Relaxed structures: CaFeOS

Biaxial strain was applied to CaFeOS in the (001) plane. Positive strain is tensile. The atoms and the rest of the lattice relaxed, so that the only stress is the imposed one.

CaFeOS (Cmc21), -0.5% biaxial strain in the (001) plane, spin-polarized, relaxed in PBE (VASP):
{"group": "Cmc2_1", "cell": {"a": 3.727, "b": 6.483, "c": 11.15}, "sites": [["Ca", "4a", 0, 0.3285, 0.7908], ["Fe", "4a", 0, 0.0115, 0.5549], ["O", "4a", 0, 0.0044, 0.2233], ["S", "4a", 0, 0.3364, 0.48]]}

CaFeOS (Cmc21), -1% biaxial strain in the (001) plane, spin-polarized, relaxed in PBE (VASP):
{"group": "Cmc2_1", "cell": {"a": 3.708, "b": 6.45, "c": 11.212}, "sites": [["Ca", "4a", 0, 0.3287, 0.7913], ["Fe", "4a", 0, 0.0117, 0.5553], ["O", "4a", 0, 0.004, 0.2229], ["S", "4a", 0, 0.3364, 0.4795]]}

CaFeOS (Cmc21), -1.5% biaxial strain in the (001) plane, spin-polarized, relaxed in PBE (VASP):
{"group": "Pmn2_1", "cell": {"a": 3.689, "b": 6.418, "c": 11.276}, "sites": [["Ca", "2a", 0, 0.0791, 0.7918], ["Ca", "2a", 0, 0.4212, 0.292], ["Fe", "2a", 0, 0.7383, 0.0553], ["Fe", "2a", 0, 0.7617, 0.5559], ["O", "2a", 0, 0.7462, 0.7228], ["O", "2a", 0, 0.7537, 0.2221], ["S", "2a", 0, 0.0863, 0.4789], ["S", "2a", 0, 0.4133, 0.979]]}

CaFeOS (Cmc21), -1.5% biaxial strain in the (001) plane, other dimensions held, spin-polarized, relaxed in PBE (VASP):
{"group": "Cmc2_1", "cell": {"a": 3.689, "b": 6.418, "c": 11.087}, "sites": [["Ca", "4a", 0, 0.3289, 0.7919], ["Fe", "4a", 0, 0.0113, 0.5543], ["O", "4a", 0, 0.0038, 0.2233], ["S", "4a", 0, 0.3366, 0.4795]]}
